Relaxed structures: Au3In4Sb2

Films of Au3In4Sb2 were cut with (010) or (100) faces. Each has the bulk's composition, and bare surfaces. Indices refer to the conventional cell of the ordered crystal (Immm). The in-plane lattice was held at the bulk's, and all atoms relaxed.

Au3In4Sb2 (Immm), relaxed in PBEsol:
{"group": "Immm", "cell": {"a": 4.659, "b": 4.692, "c": 19.906}, "sites": [["Au", "2b", 0, 0.5, 0.5], ["Au", "4j", 0, 0.5, 0.1696], ["In", "4i", 0, 0, 0.0845], ["In", "4i", 0, 0, 0.2482], ["Sb", "4i", 0, 0, 0.4137]]}

The (010) surface of Au3In4Sb2 (Immm), 9.4 Å film, relaxed in r2SCAN:
36
Lattice="20.0517 0 0 0 4.6893 0 0 0 20.0402" pbc="T T F"
Sb 2.42 0 5.962
Sb 17.632 0 5.962
In 5.463 0 6.64
In 8.421 0 6.571
In 11.63 0 6.571
In 14.589 0 6.64
Au 3.831 2.345 6.647
Au 16.221 2.345 6.647
Au 10.026 2.345 6.875
Au 0 0 7.311
In 1.533 2.345 8.262
In 18.518 2.345 8.262
In 5.319 2.345 8.952
In 14.732 2.345 8.952
Sb 8.43 2.345 9.239
Sb 11.622 2.345 9.239
Au 6.9 0 9.364
Au 13.151 0 9.364
Au 3.126 2.345 10.676
Au 16.926 2.345 10.676
Sb 1.596 0 10.801
Sb 18.456 0 10.801
In 4.707 0 11.089
In 15.345 0 11.089
In 8.493 0 11.779
In 11.559 0 11.779
Au 10.026 2.345 12.729
Au 0 0 13.165
Au 6.195 0 13.394
Au 13.856 0 13.394
In 4.563 2.345 13.4
In 15.489 2.345 13.4
In 1.604 2.345 13.469
In 18.447 2.345 13.469
Sb 7.606 2.345 14.078
Sb 12.445 2.345 14.078

The (010) surface of Au3In4Sb2 (Immm), 9.4 Å film, relaxed in PBEsol:
36
Lattice="19.9058 0 0 0 4.6589 0 0 0 20.0402" pbc="T T F"
Sb 2.282 0 6.101
Sb 17.624 0 6.101
In 5.376 0 6.622
In 8.348 0 6.569
In 11.558 0 6.569
In 14.53 0 6.622
Au 3.73 2.329 6.648
Au 16.176 2.329 6.648
Au 9.953 2.329 6.843
Au 0 0 7.751
In 1.559 2.329 8.401
In 18.347 2.329 8.401
In 5.233 2.329 8.935
In 14.673 2.329 8.935
Sb 8.372 2.329 9.208
Sb 11.534 2.329 9.208
Au 6.819 0 9.27
Au 13.087 0 9.27
Sb 1.581 0 10.832
Sb 18.325 0 10.832
Au 3.134 2.329 10.77
Au 16.772 2.329 10.77
In 4.72 0 11.105
In 15.186 0 11.105
In 8.394 0 11.639
In 11.512 0 11.639
Au 9.953 2.329 12.289
Au 0 0 13.198
Au 6.223 0 13.392
Au 13.683 0 13.392
In 4.577 2.329 13.418
In 15.329 2.329 13.418
In 1.605 2.329 13.471
In 18.301 2.329 13.471
Sb 7.671 2.329 13.939
Sb 12.234 2.329 13.939

The (100) surface of Au3In4Sb2 (Immm), 9.3 Å film, relaxed in r2SCAN:
36
Lattice="20.0517 0 0 0 4.7256 0 0 0 19.9863" pbc="T T F"
In 2.1 0 5.975
In 17.951 0 5.975
In 5.369 0 6.542
In 14.683 0 6.542
Sb 8.311 0 6.627
Sb 11.74 0 6.627
Au 3.862 2.363 6.709
Au 16.19 2.363 6.709
Au 10.026 2.363 6.785
Au 0 0 8.109
Sb 1.646 2.363 8.369
Sb 18.406 2.363 8.369
In 5.332 2.363 9.042
In 14.72 2.363 9.042
Au 6.936 0 9.14
Au 13.115 0 9.14
In 8.516 2.363 9.174
In 11.536 2.363 9.174
In 1.51 0 10.812
In 18.541 0 10.812
Au 3.089 2.363 10.847
Au 16.962 2.363 10.847
In 4.694 0 10.945
In 15.358 0 10.945
Sb 8.38 0 11.618
Sb 11.672 0 11.618
Au 10.026 2.363 11.877
Au 0 0 13.201
Au 6.164 0 13.277
Au 13.888 0 13.277
Sb 1.715 2.363 13.359
In 4.657 2.363 13.445
In 15.394 2.363 13.445
Sb 18.337 2.363 13.359
In 7.926 2.363 14.011
In 12.126 2.363 14.011

The (100) surface of Au3In4Sb2 (Immm), 9.3 Å film, relaxed in PBEsol:
36
Lattice="19.9058 0 0 0 4.6927 0 0 0 19.9863" pbc="T T F"
In 2.074 0 6.044
In 17.831 0 6.044
In 5.318 0 6.541
In 14.588 0 6.541
Sb 8.284 0 6.643
Sb 11.622 0 6.643
Au 3.764 2.346 6.657
Au 16.142 2.346 6.657
Au 9.953 2.346 6.818
Au 0 0 8.149
Sb 1.635 2.346 8.425
Sb 18.27 2.346 8.425
In 5.247 2.346 8.989
In 14.658 2.346 8.989
Au 6.858 0 9.116
Au 13.048 0 9.116
In 8.434 2.346 9.189
In 11.471 2.346 9.189
In 1.518 0 10.798
In 18.387 0 10.798
Au 3.095 2.346 10.87
Au 16.81 2.346 10.87
In 4.706 0 10.997
In 15.2 0 10.997
Sb 8.317 0 11.562
Sb 11.588 0 11.562
Au 9.953 2.346 11.837
Au 0 0 13.169
Au 6.189 0 13.329
Au 13.717 0 13.329
Sb 1.669 2.346 13.343
Sb 18.236 2.346 13.343
In 4.635 2.346 13.446
In 15.271 2.346 13.446
In 7.879 2.346 13.943
In 12.027 2.346 13.943
